Relaxed structures: GeSi3O8

In GeSi3O8, one Si atom in 6 (site 1 of 2) was replaced by B, Al or Ga. All runs used one cell of 24 atoms, in which the atoms and the lattice relaxed.

B substituting for Si (site 1 of 2) in GeSi3O8 (C2), 1 in 6, spin-polarized, relaxed in r2SCAN (VASP):
{"group": "C2", "cell": {"a": 15.132, "b": 6.949, "c": 6.922, "beta": 116.84}, "sites": [["B", "2b", 0, 0.4422, 0.5], ["Ge", "4c", 0.2497, 0.5602, 0.2469], ["O", "4c", 0.0213, 0.314, 0.3581], ["O", "4c", 0.0395, 0.8025, 0.8681], ["O", "4c", 0.0857, 0.5559, 0.6331], ["O", "4c", 0.0893, 0.0729, 0.1674], ["O", "4c", 0.1405, 0.4405, 0.2001], ["O", "4c", 0.1479, 0.911, 0.6764], ["O", "4c", 0.2178, 0.2244, 0.5427], ["O", "4c", 0.2255, 0.6817, 0.009], ["Si", "2a", 0, 0.9392, 0], ["Si", "4c", 0.1177, 0.261, 0.3202], ["Si", "4c", 0.1225, 0.7351, 0.7974]]}

B substituting for Si (site 1 of 2) in GeSi3O8 (C2), 1 in 6, spin-polarized, relaxed in PBEsol (VASP):
{"group": "C2", "cell": {"a": 15.307, "b": 6.99, "c": 6.98, "beta": 116.96}, "sites": [["B", "2b", 0, 0.4429, 0.5], ["Ge", "4c", 0.2498, 0.5567, 0.2477], ["O", "4c", 0.0224, 0.3171, 0.3608], ["O", "4c", 0.041, 0.8053, 0.8724], ["O", "4c", 0.0844, 0.5578, 0.6348], ["O", "4c", 0.0885, 0.0746, 0.1704], ["O", "4c", 0.1416, 0.4394, 0.2036], ["O", "4c", 0.1486, 0.9089, 0.6793], ["O", "4c", 0.2175, 0.2227, 0.5451], ["O", "4c", 0.2251, 0.6774, 0.0101], ["Si", "2a", 0, 0.9426, 0], ["Si", "4c", 0.1175, 0.2621, 0.324], ["Si", "4c", 0.1226, 0.7351, 0.8012]]}

Al substituting for Si (site 1 of 2) in GeSi3O8 (C2), 1 in 6, spin-polarized, relaxed in r2SCAN (VASP):
{"group": "C2", "cell": {"a": 15.606, "b": 7.176, "c": 7.178, "beta": 117.08}, "sites": [["Al", "2a", 0, 0.559, 0], ["Ge", "4c", 0.2499, 0.4432, 0.7481], ["O", "4c", 0.0325, 0.1893, 0.7037], ["O", "4c", 0.039, 0.6973, 0.2203], ["O", "4c", 0.0917, 0.9337, 0.5323], ["O", "4c", 0.0949, 0.419, 0.0217], ["O", "4c", 0.1484, 0.0666, 0.0821], ["O", "4c", 0.1525, 0.5883, 0.6077], ["O", "4c", 0.2181, 0.2889, 0.893], ["O", "4c", 0.2222, 0.8136, 0.4214], ["Si", "2b", 0, 0.0586, 0.5], ["Si", "4c", 0.1233, 0.2431, 0.9238], ["Si", "4c", 0.1254, 0.7583, 0.4407]]}

Al substituting for Si (site 1 of 2) in GeSi3O8 (C2), 1 in 6, spin-polarized, relaxed in PBEsol (VASP):
{"group": "C2", "cell": {"a": 15.828, "b": 7.244, "c": 7.251, "beta": 116.92}, "sites": [["Al", "2a", 0, 0.5536, 0], ["Ge", "4c", 0.2499, 0.9478, 0.2512], ["O", "4c", 0.035, 0.1846, 0.7024], ["O", "4c", 0.0424, 0.6916, 0.2189], ["O", "4c", 0.0898, 0.9307, 0.5241], ["O", "4c", 0.0931, 0.417, 0.0134], ["O", "4c", 0.1501, 0.0687, 0.0788], ["O", "4c", 0.1547, 0.5925, 0.6073], ["O", "4c", 0.2177, 0.2922, 0.8889], ["O", "4c", 0.2218, 0.8195, 0.419], ["Si", "2b", 0, 0.0538, 0.5], ["Si", "4c", 0.124, 0.2437, 0.9197], ["Si", "4c", 0.1261, 0.7579, 0.4359]]}

Ga substituting for Si (site 1 of 2) in GeSi3O8 (C2), 1 in 6, spin-polarized, relaxed in r2SCAN (VASP):
{"group": "C2", "cell": {"a": 15.565, "b": 7.133, "c": 7.163, "beta": 117.24}, "sites": [["Ga", "2a", 0, 0.5604, 0], ["Ge", "4c", 0.2496, 0.9387, 0.2523], ["O", "4c", 0.0291, 0.1957, 0.704], ["O", "4c", 0.0342, 0.7079, 0.2288], ["O", "4c", 0.0939, 0.939, 0.5434], ["O", "4c", 0.1037, 0.4173, 0.0371], ["O", "4c", 0.1467, 0.0578, 0.0763], ["O", "4c", 0.1532, 0.5881, 0.613], ["O", "4c", 0.2177, 0.2792, 0.8876], ["O", "4c", 0.2218, 0.813, 0.4248], ["Si", "2b", 0, 0.0639, 0.5], ["Si", "4c", 0.1236, 0.2398, 0.9241], ["Si", "4c", 0.1252, 0.7611, 0.4476]]}

Ga substituting for Si (site 1 of 2) in GeSi3O8 (C2), 1 in 6, spin-polarized, relaxed in PBEsol (VASP):
{"group": "C2", "cell": {"a": 15.73, "b": 7.18, "c": 7.208, "beta": 117.16}, "sites": [["Ga", "2a", 0, 0.5563, 0], ["Ge", "4c", 0.2496, 0.9419, 0.2518], ["O", "4c", 0.0302, 0.1929, 0.7034], ["O", "4c", 0.0351, 0.7043, 0.2265], ["O", "4c", 0.093, 0.9369, 0.5388], ["O", "4c", 0.1027, 0.4172, 0.0331], ["O", "4c", 0.1478, 0.0596, 0.0748], ["O", "4c", 0.1541, 0.5898, 0.6115], ["O", "4c", 0.2175, 0.2816, 0.8854], ["O", "4c", 0.2213, 0.8157, 0.4221], ["Si", "2b", 0, 0.0605, 0.5], ["Si", "4c", 0.1239, 0.2412, 0.9219], ["Si", "4c", 0.1252, 0.7605, 0.4431]]}
